Crystal record: Hf6CuAs2 (P-62m)

The starting structure is a calculated one from the Alexandria database (agm002208236).

How was it computed?
We optimised the atoms and lattice with plane-wave r2SCAN in our DFT code, keeping the symmetry. We then ran the hybrid HSE06 (our DFT code) on the result. For comparison we relaxed it with PBEsol (our DFT code) and the machine-learned potential PET-OMat-S.

Computing times, on virtual CPUs of a shared AMD EPYC server
Method | k-points | One run
r2SCAN (our DFT code) | 5×5×8 | 74 s on 1 CPU
r2SCAN (VASP) | 5×5×8 | not given
PBEsol (our DFT code) | 5×5×8 | 40 s on 1 CPU
v2-sregTM (VASP) | 5×5×8 | not given
r2SCAN+SOC (our DFT code) | 5×5×8 | 2.3 min on 2 CPUs
HSE06 (our DFT code) | 5×5×8 | 2.7 min on 8 CPUs
PET-OMat-S | n/a | under 1 s on 1 CPU
One run is the wall time to compute the 9-atom cell from scratch, at fixed geometry with those k-points, plus any analysis of its bands, orbitals and charges, which differs between methods.

HSE06 tends to make a metal's bands too wide and its moments too large, so a GGA is often nearer to measurement. The density of states is a broadened average over interpolated bands, and can be 20% or more from the value at the Fermi level itself.

Where are the atoms?
The crystal is hexagonal (P-62m). Its primitive cell in extended XYZ format, in Å:
9
Lattice="7.3633 0 0 -3.6817 6.3768 0 0 0 3.6286" pbc="T T T"
Cu 0 0 0
As 3.682 2.126 1.814
As 0 4.251 1.814
Hf -2.175 3.767 0
Hf 4.35 0 0
Hf 1.507 2.61 0
Hf -0.92 1.593 1.814
Hf 1.84 0 1.814
Hf 2.762 4.784 1.814

What does the calculation predict?
Formation energy (eV/atom): r2SCAN gives −0.650, PBEsol gives −0.621, PET-OMat-S gives −0.565
Volume per atom (Å³): r2SCAN gives 18.93, PBEsol gives 18.51, PET-OMat-S gives 19.12
Bulk modulus (GPa): PBEsol gives 143, PET-OMat-S gives 131
Density of states at E_F (states/eV per atom): r2SCAN gives 0.64, HSE06 gives 0.55, PBEsol gives 0.72
Shear modulus (GPa): PBEsol gives 77, PET-OMat-S gives 68
Debye temperature from elasticity (K): PBEsol gives 308, PET-OMat-S gives 291
Highest phonon at Γ (cm⁻¹): PBEsol gives 228, PET-OMat-S gives 236

It has no band gap in r2SCAN, and the states at the Fermi level are mainly Hf d. It has none in HSE06 either.

What is known of its stability?
At 0 K, PBEsol finds no imaginary vibration at the zone centre.